Relaxed structures: CaV2O4

In CaV2O4, every O atom was replaced by S or Se. Each began in the structure of CaV2O4, and the atoms and the lattice relaxed within its symmetry.

CaV2O4 (Pnma), spin-polarized, relaxed in r2SCAN (VASP):
{"group": "Pnma", "cell": {"a": 9.289, "b": 2.958, "c": 10.725}, "sites": [["Ca", "4c", 0.2434, 0.25, 0.8459], ["O", "4c", 0.0236, 0.75, 0.2181], ["O", "4c", 0.0818, 0.25, 0.428], ["O", "4c", 0.117, 0.75, 0.9774], ["O", "4c", 0.2058, 0.75, 0.6649], ["V", "4c", 0.0637, 0.25, 0.6146], ["V", "4c", 0.0827, 0.25, 0.1053]]}

CaV2O4 (Pnma), spin-polarized, relaxed in PBEsol (Quantum ESPRESSO):
{"group": "Pnma", "cell": {"a": 9.174, "b": 2.931, "c": 10.66}, "sites": [["Ca", "4c", 0.2417, 0.25, 0.8448], ["O", "4c", 0.023, 0.75, 0.2174], ["O", "4c", 0.0834, 0.25, 0.4268], ["O", "4c", 0.1165, 0.75, 0.9768], ["O", "4c", 0.2069, 0.75, 0.6645], ["V", "4c", 0.0638, 0.25, 0.613], ["V", "4c", 0.0831, 0.25, 0.1057]]}

CaV2S4 (Pnma), spin-polarized, relaxed in PBEsol (Quantum ESPRESSO):
{"group": "Pnma", "cell": {"a": 11.004, "b": 3.502, "c": 12.648}, "sites": [["Ca", "4c", 0.2399, 0.25, 0.8342], ["S", "4c", 0.0315, 0.75, 0.214], ["S", "4c", 0.0882, 0.25, 0.43], ["S", "4c", 0.1169, 0.75, 0.9711], ["S", "4c", 0.2015, 0.75, 0.6578], ["V", "4c", 0.0546, 0.25, 0.6173], ["V", "4c", 0.0888, 0.25, 0.1008]]}

CaV2Se4 (Pnma), spin-polarized, relaxed in PBEsol (Quantum ESPRESSO):
{"group": "Pnma", "cell": {"a": 11.55, "b": 3.714, "c": 13.206}, "sites": [["Ca", "4c", 0.2409, 0.25, 0.8313], ["Se", "4c", 0.0333, 0.75, 0.2115], ["Se", "4c", 0.0893, 0.25, 0.4301], ["Se", "4c", 0.1182, 0.75, 0.9687], ["Se", "4c", 0.1992, 0.75, 0.6569], ["V", "4c", 0.0524, 0.25, 0.6186], ["V", "4c", 0.0926, 0.25, 0.0981]]}
